Relaxed structures: SrNi2Ge2

A uniaxial stress strained SrNi2Ge2 along [001]. Positive strain is tensile. Indices refer to the conventional cell of the ordered crystal (I4/mmm). The atoms and the rest of the lattice relaxed, so that the only stress is the imposed one.

SrNi2Ge2 (I4/mmm), +1% uniaxial strain along [001], relaxed in PBE (GPAW):
{"group": "I4/mmm", "cell": {"a": 4.189, "c": 10.451}, "sites": [["Ge", "4e", 0, 0, 0.3584], ["Ni", "4d", 0, 0.5, 0.25], ["Sr", "2a", 0, 0, 0]]}

SrNi2Ge2 (I4/mmm), +2% uniaxial strain along [001], relaxed in PBE (GPAW):
{"group": "I4/mmm", "cell": {"a": 4.177, "c": 10.554}, "sites": [["Ge", "4e", 0, 0, 0.3581], ["Ni", "4d", 0, 0.5, 0.25], ["Sr", "2a", 0, 0, 0]]}

SrNi2Ge2 (I4/mmm), +3% uniaxial strain along [001], relaxed in PBE (GPAW):
{"group": "I4/mmm", "cell": {"a": 4.166, "c": 10.658}, "sites": [["Ge", "4e", 0, 0, 0.3579], ["Ni", "4d", 0, 0.5, 0.25], ["Sr", "2a", 0, 0, 0]]}

SrNi2Ge2 (I4/mmm), +3% uniaxial strain along [001], other dimensions held, relaxed in PBE (GPAW):
{"group": "I4/mmm", "cell": {"a": 4.2, "c": 10.658}, "sites": [["Ge", "4e", 0, 0, 0.356], ["Ni", "4d", 0, 0.5, 0.25], ["Sr", "2a", 0, 0, 0]]}
